Relaxed structures: GaAlBi2

A uniaxial stress strained GaAlBi2 along [0001]. Positive strain is tensile. The atoms and the rest of the lattice relaxed, so that the only stress is the imposed one.

GaAlBi2 (P3m1), -1.5% uniaxial strain along [0001], relaxed in PBEsol (ABINIT):
{"group": "P3m1", "cell": {"a": 4.487, "c": 7.252}, "sites": [["Al", "1a", 0, 0, 0.4981], ["Bi", "1a", 0, 0, 0.8767], ["Bi", "1c", "2/3", "1/3", 0.3757], ["Ga", "1c", "2/3", "1/3", 0.9995]]}

GaAlBi2 (P3m1), -3% uniaxial strain along [0001], relaxed in PBEsol (ABINIT):
{"group": "P3m1", "cell": {"a": 4.502, "c": 7.141}, "sites": [["Al", "1a", 0, 0, 0.4962], ["Bi", "1a", 0, 0, 0.8782], ["Bi", "1c", "2/3", "1/3", 0.3777], ["Ga", "1c", "2/3", "1/3", 0.9979]]}

GaAlBi2 (P3m1), -4.5% uniaxial strain along [0001], relaxed in PBEsol (ABINIT):
{"group": "P3m1", "cell": {"a": 4.519, "c": 7.031}, "sites": [["Al", "1a", 0, 0, 0.4942], ["Bi", "1a", 0, 0, 0.8798], ["Bi", "1c", "2/3", "1/3", 0.3798], ["Ga", "1c", "2/3", "1/3", 0.9961]]}

GaAlBi2 (P3m1), -4.5% uniaxial strain along [0001], other dimensions held, relaxed in PBEsol (ABINIT):
{"group": "P3m1", "cell": {"a": 4.472, "c": 7.031}, "sites": [["Al", "1a", 0, 0, 0.4951], ["Bi", "1a", 0, 0, 0.8791], ["Bi", "1c", "2/3", "1/3", 0.3789], ["Ga", "1c", "2/3", "1/3", 0.997]]}
